Relaxed structures: NbV2

In NbV2, one V atom in 24 (6-fold site) was replaced by Ti, Mn or Hf. All runs used one cell of 36 atoms, in which the atoms and the lattice relaxed.

Ti substituting for V (6-fold site) in NbV2 (P63/mmc), 1 in 24, relaxed in r2SCAN:
{"group": "P-31m", "cell": {"a": 8.804, "c": 8.122}, "sites": [["Nb", "6k", 0, 0.3346, 0.5617], ["Nb", "6k", 0, 0.3351, 0.9378], ["Ti", "1a", 0, 0, 0], ["V", "1b", 0, 0, 0.5], ["V", "2c", "1/3", "2/3", 0], ["V", "2d", "1/3", "2/3", 0.5], ["V", "6k", 0, 0.1714, 0.255], ["V", "12l", 0.1645, 0.4976, 0.2505]]}

Ti substituting for V (6-fold site) in NbV2 (P63/mmc), 1 in 24, relaxed in PBEsol:
{"group": "P-31m", "cell": {"a": 8.721, "c": 8.079}, "sites": [["Nb", "6k", 0, 0.3344, 0.5617], ["Nb", "6k", 0, 0.3351, 0.9379], ["Ti", "1a", 0, 0, 0], ["V", "1b", 0, 0, 0.5], ["V", "2c", "1/3", "2/3", 0], ["V", "2d", "1/3", "2/3", 0.5], ["V", "6k", 0, 0.1712, 0.2544], ["V", "12l", 0.1644, 0.4975, 0.2506]]}

Ti substituting for V (6-fold site) in NbV2 (P63/mmc), 1 in 24, relaxed in HSE06:
{"group": "P-31m", "cell": {"a": 8.8, "c": 7.999}, "sites": [["Nb", "6k", 0, 0.3345, 0.561], ["Nb", "6k", 0, 0.335, 0.9383], ["Ti", "1a", 0, 0, 0], ["V", "1b", 0, 0, 0.5], ["V", "2c", "1/3", "2/3", 0], ["V", "2d", "1/3", "2/3", 0.5], ["V", "6k", 0, 0.1719, 0.2552], ["V", "12l", 0.1643, 0.4974, 0.2509]]}

Mn substituting for V (6-fold site) in NbV2 (P63/mmc), 1 in 24, relaxed in r2SCAN:
{"group": "P-31m", "cell": {"a": 8.827, "c": 8.0}, "sites": [["Mn", "1a", 0, 0, 0], ["Nb", "6k", 0, 0.3322, 0.5611], ["Nb", "6k", 0, 0.3337, 0.9388], ["V", "1b", 0, 0, 0.5], ["V", "2c", "1/3", "2/3", 0], ["V", "2d", "1/3", "2/3", 0.5], ["V", "6k", 0, 0.1667, 0.2437], ["V", "12l", 0.1639, 0.4968, 0.2497]]}

Mn substituting for V (6-fold site) in NbV2 (P63/mmc), 1 in 24, relaxed in PBEsol:
{"group": "P-31m", "cell": {"a": 8.754, "c": 7.943}, "sites": [["Mn", "1a", 0, 0, 0], ["Nb", "6k", 0, 0.3324, 0.561], ["Nb", "6k", 0, 0.3333, 0.9388], ["V", "1b", 0, 0, 0.5], ["V", "2c", "1/3", "2/3", 0], ["V", "2d", "1/3", "2/3", 0.5], ["V", "6k", 0, 0.1669, 0.2447], ["V", "12l", 0.1637, 0.4967, 0.2498]]}

Mn substituting for V (6-fold site) in NbV2 (P63/mmc), 1 in 24, relaxed in HSE06:
{"group": "P-31m", "cell": {"a": 8.804, "c": 7.918}, "sites": [["Mn", "1a", 0, 0, 0], ["Nb", "6k", 0, 0.3318, 0.5611], ["Nb", "6k", 0, 0.3348, 0.9389], ["V", "1b", 0, 0, 0.5], ["V", "2c", "1/3", "2/3", 0], ["V", "2d", "1/3", "2/3", 0.5], ["V", "6k", 0, 0.1667, 0.2421], ["V", "12l", 0.1641, 0.4969, 0.2496]]}

Hf substituting for V (6-fold site) in NbV2 (P63/mmc), 1 in 24, relaxed in r2SCAN:
{"group": "P-31m", "cell": {"a": 8.819, "c": 8.165}, "sites": [["Hf", "1a", 0, 0, 0], ["Nb", "6k", 0, 0.3354, 0.5615], ["Nb", "6k", 0, 0.3378, 0.9372], ["V", "1b", 0, 0, 0.5], ["V", "2c", "1/3", "2/3", 0], ["V", "2d", "1/3", "2/3", 0.5], ["V", "6k", 0, 0.1744, 0.2604], ["V", "12l", 0.165, 0.4981, 0.251]]}

Hf substituting for V (6-fold site) in NbV2 (P63/mmc), 1 in 24, relaxed in PBEsol:
{"group": "P-31m", "cell": {"a": 8.739, "c": 8.117}, "sites": [["Hf", "1a", 0, 0, 0], ["Nb", "6k", 0, 0.3352, 0.5617], ["Nb", "6k", 0, 0.3378, 0.9372], ["V", "1b", 0, 0, 0.5], ["V", "2c", "1/3", "2/3", 0], ["V", "2d", "1/3", "2/3", 0.5], ["V", "6k", 0, 0.1742, 0.26], ["V", "12l", 0.165, 0.4981, 0.2511]]}

Hf substituting for V (6-fold site) in NbV2 (P63/mmc), 1 in 24, relaxed in HSE06:
{"group": "P-31m", "cell": {"a": 8.815, "c": 8.047}, "sites": [["Hf", "1a", 0, 0, 0], ["Nb", "6k", 0, 0.3353, 0.5609], ["Nb", "6k", 0, 0.3377, 0.9377], ["V", "1b", 0, 0, 0.5], ["V", "2c", "1/3", "2/3", 0], ["V", "2d", "1/3", "2/3", 0.5], ["V", "6k", 0, 0.175, 0.2609], ["V", "12l", 0.1648, 0.498, 0.2515]]}
